Relaxed structures: MoSTe

In MoSTe, every Mo atom was replaced by W, Re or Pt. Each began in the structure of MoSTe, and the atoms and the lattice relaxed within its symmetry.

MoSTe (R3m), relaxed in rev-vdW-DF2 (VASP):
{"group": "R3m", "cell": {"a": 3.353, "c": 19.429}, "sites": [["Mo", "3a", 0, 0, 0.0079], ["S", "3a", 0, 0, 0.7503], ["Te", "3a", 0, 0, 0.5758]]}

MoSTe (R3m), relaxed in optB88-vdW (CP2K):
{"group": "R3m", "cell": {"a": 3.422, "c": 19.764}, "sites": [["Mo", "3a", 0, 0, 0.0078], ["S", "3a", 0, 0, 0.7492], ["Te", "3a", 0, 0, 0.5771]]}

WSTe (R3m), relaxed in optB88-vdW (CP2K):
{"group": "R3m", "cell": {"a": 3.406, "c": 19.85}, "sites": [["S", "3a", 0, 0, 0.7487], ["Te", "3a", 0, 0, 0.5775], ["W", "3a", 0, 0, 0.0078]]}

ReSTe (R3m), relaxed in rev-vdW-DF2 (VASP):
{"group": "R3m", "cell": {"a": 3.271, "c": 20.066}, "sites": [["Re", "3a", 0, 0, 0.9893], ["S", "3a", 0, 0, 0.2513], ["Te", "3a", 0, 0, 0.4254]]}

ReSTe (R3m), relaxed in optB88-vdW (CP2K):
{"group": "R3m", "cell": {"a": 3.367, "c": 19.802}, "sites": [["Re", "3a", 0, 0, 0.989], ["S", "3a", 0, 0, 0.2523], ["Te", "3a", 0, 0, 0.4247]]}

PtSTe (R3m), relaxed in r2SCAN+D3(BJ) (VASP):
{"group": "R3m", "cell": {"a": 3.76, "c": 15.919}, "sites": [["Pt", "3a", 0, 0, 0.0022], ["S", "3a", 0, 0, 0.7547], ["Te", "3a", 0, 0, 0.5771]]}

PtSTe (R3m), relaxed in PBE+D3(BJ) (GPAW):
{"group": "R3m", "cell": {"a": 3.683, "c": 15.642}, "sites": [["Pt", "3a", 0, 0, 0.0044], ["S", "3a", 0, 0, 0.7604], ["Te", "3a", 0, 0, 0.5692]]}

PtSTe (R3m), relaxed in optB88-vdW (CP2K):
{"group": "R3m", "cell": {"a": 3.781, "c": 16.438}, "sites": [["Pt", "3a", 0, 0, 0.005], ["S", "3a", 0, 0, 0.7559], ["Te", "3a", 0, 0, 0.573]]}
